Relaxed structures: Cd2SSe

Films of Cd2SSe with (11-20) faces were cut to different thicknesses. Each has the bulk's composition, and bare surfaces. Indices refer to the conventional cell of the ordered crystal (R-3m). On the cubic axes of the simpler crystal in which S and Se aren't told apart, (11-20) is of the type {110}. The in-plane lattice was held at the bulk's, and all atoms relaxed.

Cd2SSe (R-3m), relaxed in PBE (VASP):
{"group": "R-3m", "cell": {"a": 3.973, "c": 19.506}, "sites": [["Cd", "6c", 0, 0, 0.2532], ["S", "3a", 0, 0, 0], ["Se", "3b", 0, 0, 0.5]]}

The (11-20) surface of Cd2SSe (R-3m), 4.0 Å film, relaxed in PBE (VASP):
8
Lattice="6.8947 0.0003 0 -2.2895 6.4891 0 0 0 14.9815" pbc="T T F"
Se 3.447 0 6.225
S -1.145 3.245 6.448
Cd 1.12 1.671 7.029
Cd 3.486 4.818 7.029
Cd 4.63 1.574 7.953
Cd -0.025 4.916 7.953
S 0 0 8.533
Se 2.303 3.245 8.756

The (11-20) surface of Cd2SSe (R-3m), 5.9 Å film, relaxed in PBE (VASP):
12
Lattice="6.8947 0.0003 0 -2.2895 6.4891 0 0 0 16.963" pbc="T T F"
Se 3.447 0 6.461
Cd 1.049 1.639 6.623
S -1.145 3.245 6.579
Cd 3.556 4.851 6.623
S 0 0 8.481
Cd 4.634 1.613 8.481
Se 2.303 3.245 8.481
Cd -0.029 4.876 8.481
Cd 1.049 1.639 10.34
Cd 3.556 4.851 10.34
S -1.145 3.245 10.384
Se 3.447 0 10.502

The (11-20) surface of Cd2SSe (R-3m), 7.9 Å film, relaxed in PBE (VASP):
16
Lattice="6.8947 0.0003 0 -2.2895 6.4891 0 0 0 18.9445" pbc="T T F"
Se 3.447 0 6.222
S -1.145 3.245 6.481
Cd 1.096 1.642 6.806
Cd 3.509 4.848 6.806
Cd 4.621 1.571 8.073
Cd -0.016 4.919 8.073
S 0 0 8.428
Se 2.303 3.245 8.586
Se 3.447 0 10.358
S -1.145 3.245 10.516
Cd 1.129 1.674 10.871
Cd 3.477 4.815 10.871
Cd 4.654 1.603 12.139
Cd -0.049 4.886 12.139
S 0 0 12.464
Se 2.303 3.245 12.723
